Relaxed structures: Y4PtGa12

In Y4PtGa12, one Ga atom in 24 (9-fold site) was replaced by Al or Ge. All runs used one cell of 34 atoms, in which the atoms and the lattice relaxed.

Y4PtGa12 (Im-3m), relaxed in HSE06:
{"group": "Im-3m", "cell": {"a": 8.592}, "sites": [["Ga", "12d", 0, 0.25, 0.5], ["Ga", "12e", 0, 0, 0.2967], ["Pt", "2a", 0, 0, 0], ["Y", "8c", 0.25, 0.25, 0.25]]}

Al substituting for Ga (9-fold site) in Y4PtGa12 (Im-3m), 1 in 24, relaxed in r2SCAN:
{"group": "P4mm", "cell": {"a": 8.581, "c": 8.558}, "sites": [["Al", "1a", 0, 0, 0.7039], ["Ga", "1a", 0, 0, 0.2988], ["Ga", "1b", 0.5, 0.5, 0.2032], ["Ga", "1b", 0.5, 0.5, 0.7997], ["Ga", "2c", 0, 0.5, 0.2493], ["Ga", "2c", 0, 0.5, 0.7497], ["Ga", "4e", 0, 0.2495, 0.5022], ["Ga", "4e", 0, 0.2972, 0.9984], ["Ga", "4f", 0.2018, 0.5, 0.4989], ["Ga", "4f", 0.2494, 0.5, 0.0009], ["Pt", "1a", 0, 0, 0.9965], ["Pt", "1b", 0.5, 0.5, 0.5011], ["Y", "4d", 0.2493, 0.2493, 0.2499], ["Y", "4d", 0.2525, 0.2525, 0.7494]]}

Al substituting for Ga (9-fold site) in Y4PtGa12 (Im-3m), 1 in 24, relaxed in PBEsol:
{"group": "P4mm", "cell": {"a": 8.517, "c": 8.496}, "sites": [["Al", "1a", 0, 0, 0.7045], ["Ga", "1a", 0, 0, 0.299], ["Ga", "1b", 0.5, 0.5, 0.2034], ["Ga", "1b", 0.5, 0.5, 0.7997], ["Ga", "2c", 0, 0.5, 0.2492], ["Ga", "2c", 0, 0.5, 0.7496], ["Ga", "4e", 0, 0.2499, 0.502], ["Ga", "4e", 0, 0.2971, 0.9984], ["Ga", "4f", 0.2021, 0.5, 0.4987], ["Ga", "4f", 0.2494, 0.5, 0.0009], ["Pt", "1a", 0, 0, 0.9978], ["Pt", "1b", 0.5, 0.5, 0.5014], ["Y", "4d", 0.2493, 0.2493, 0.2498], ["Y", "4d", 0.2525, 0.2525, 0.7493]]}

Al substituting for Ga (9-fold site) in Y4PtGa12 (Im-3m), 1 in 24, relaxed in HSE06:
{"group": "P4mm", "cell": {"a": 8.6, "c": 8.579}, "sites": [["Al", "1a", 0, 0, 0.7057], ["Ga", "1a", 0, 0, 0.2974], ["Ga", "1b", 0.5, 0.5, 0.2043], ["Ga", "1b", 0.5, 0.5, 0.7983], ["Ga", "2c", 0, 0.5, 0.2495], ["Ga", "2c", 0, 0.5, 0.7497], ["Ga", "4e", 0, 0.2494, 0.502], ["Ga", "4e", 0, 0.2962, 0.9985], ["Ga", "4f", 0.203, 0.5, 0.499], ["Ga", "4f", 0.2495, 0.5, 0.0007], ["Pt", "1a", 0, 0, 0.9968], ["Pt", "1b", 0.5, 0.5, 0.5011], ["Y", "4d", 0.2494, 0.2494, 0.2499], ["Y", "4d", 0.2521, 0.2521, 0.7494]]}

Ge substituting for Ga (9-fold site) in Y4PtGa12 (Im-3m), 1 in 24, relaxed in r2SCAN:
{"group": "P4mm", "cell": {"a": 8.585, "c": 8.565}, "sites": [["Ga", "1a", 0, 0, 0.2974], ["Ga", "1b", 0.5, 0.5, 0.2007], ["Ga", "1b", 0.5, 0.5, 0.7969], ["Ga", "2c", 0, 0.5, 0.2512], ["Ga", "2c", 0, 0.5, 0.7507], ["Ga", "4e", 0, 0.2535, 0.4962], ["Ga", "4e", 0, 0.2998, 0.0022], ["Ga", "4f", 0.2029, 0.5, 0.502], ["Ga", "4f", 0.251, 0.5, 0.9993], ["Ge", "1a", 0, 0, 0.6991], ["Pt", "1a", 0, 0, 0.998], ["Pt", "1b", 0.5, 0.5, 0.4989], ["Y", "4d", 0.2474, 0.2474, 0.751], ["Y", "4d", 0.251, 0.251, 0.2506]]}

Ge substituting for Ga (9-fold site) in Y4PtGa12 (Im-3m), 1 in 24, relaxed in PBEsol:
{"group": "P4mm", "cell": {"a": 8.52, "c": 8.501}, "sites": [["Ga", "1a", 0, 0, 0.297], ["Ga", "1b", 0.5, 0.5, 0.2006], ["Ga", "1b", 0.5, 0.5, 0.7964], ["Ga", "2c", 0, 0.5, 0.2512], ["Ga", "2c", 0, 0.5, 0.7509], ["Ga", "4e", 0, 0.2532, 0.4964], ["Ga", "4e", 0, 0.2993, 0.0024], ["Ga", "4f", 0.203, 0.5, 0.502], ["Ga", "4f", 0.2509, 0.5, 0.9993], ["Ge", "1a", 0, 0, 0.699], ["Pt", "1a", 0, 0, 0.9972], ["Pt", "1b", 0.5, 0.5, 0.4984], ["Y", "4d", 0.2473, 0.2473, 0.751], ["Y", "4d", 0.251, 0.251, 0.2508]]}

Ge substituting for Ga (9-fold site) in Y4PtGa12 (Im-3m), 1 in 24, relaxed in HSE06:
{"group": "P4mm", "cell": {"a": 8.606, "c": 8.581}, "sites": [["Ga", "1a", 0, 0, 0.2951], ["Ga", "1b", 0.5, 0.5, 0.2014], ["Ga", "1b", 0.5, 0.5, 0.7956], ["Ga", "2c", 0, 0.5, 0.2516], ["Ga", "2c", 0, 0.5, 0.7507], ["Ga", "4e", 0, 0.253, 0.4962], ["Ga", "4e", 0, 0.2987, 0.0025], ["Ga", "4f", 0.2039, 0.5, 0.5024], ["Ga", "4f", 0.2509, 0.5, 0.9993], ["Ge", "1a", 0, 0, 0.6986], ["Pt", "1a", 0, 0, 0.9959], ["Pt", "1b", 0.5, 0.5, 0.4985], ["Y", "4d", 0.2469, 0.2469, 0.7513], ["Y", "4d", 0.2513, 0.2513, 0.2509]]}
